Relaxed structures: Hf2SnSiO8

In Hf2SnSiO8, every Sn atom was replaced by Ge or W. Each began in the structure of Hf2SnSiO8, and the atoms and the lattice relaxed within its symmetry.

Hf2GeSiO8 (Pm), held on the lattice of Hf2SnSiO8, relaxed in PBEsol (VASP):
{"group": "Pm", "cell": {"a": 4.63, "b": 3.101, "c": 9.335, "beta": 91.13}, "sites": [["Ge", "1b", 0.4939, 0.5, 0.2326], ["Hf", "1a", 0.9998, 0, 0.4879], ["Hf", "1b", 0.5026, 0.5, 0.7693], ["O", "1a", 0.2866, 0, 0.1392], ["O", "1a", 0.3114, 0, 0.6633], ["O", "1a", 0.676, 0, 0.3267], ["O", "1a", 0.7293, 0, 0.8728], ["O", "1b", 0.1748, 0.5, 0.923], ["O", "1b", 0.2121, 0.5, 0.3838], ["O", "1b", 0.8072, 0.5, 0.5932], ["O", "1b", 0.8094, 0.5, 0.098], ["Si", "1a", 0.9968, 0, 0.0102]]}
